Relaxed structures: Ti

The outermost plane of Ti on both faces of a (0001) film of Ti was replaced by Nb, Ag or Ta. The film has 4 atoms in its cell. They relaxed, at the in-plane lattice that an earlier step gave it.

A (0001) film of Ti, about 9 Å thick, relaxed in PBEsol (Quantum ESPRESSO):
4
Lattice="2.9004 0 0 -1.4502 2.5118 0 0 0 19.8664" pbc="T T F"
Ti 0 1.675 6.601
Ti 1.45 0.837 8.729
Ti 0 1.675 11.138
Ti 1.45 0.837 13.265

A (0001) film of Ti, about 9 Å thick, with Nb for the outermost Ti, relaxed in PBEsol (Quantum ESPRESSO):
4
Lattice="2.9004 0 0 -1.4502 2.5118 0 0 0 19.6777" pbc="T T F"
Nb 0 1.675 6.31
Ti 1.45 0.837 8.683
Ti 0 1.675 10.995
Nb 1.45 0.837 13.368

A (0001) film of Ti, about 9 Å thick, with Ag for the outermost Ti, relaxed in PBEsol (Quantum ESPRESSO):
4
Lattice="2.9004 0 0 -1.4502 2.5118 0 0 0 19.6777" pbc="T T F"
Ag 0 1.675 6.482
Ti 1.45 0.837 8.756
Ti 0 1.675 10.921
Ag 1.45 0.837 13.196

A (0001) film of Ti, about 9 Å thick, with Ta for the outermost Ti, relaxed in PBEsol (Quantum ESPRESSO):
4
Lattice="2.9004 0 0 -1.4502 2.5118 0 0 0 19.6777" pbc="T T F"
Ta 0 1.675 6.354
Ti 1.45 0.837 8.671
Ti 0 1.675 11.007
Ta 1.45 0.837 13.324
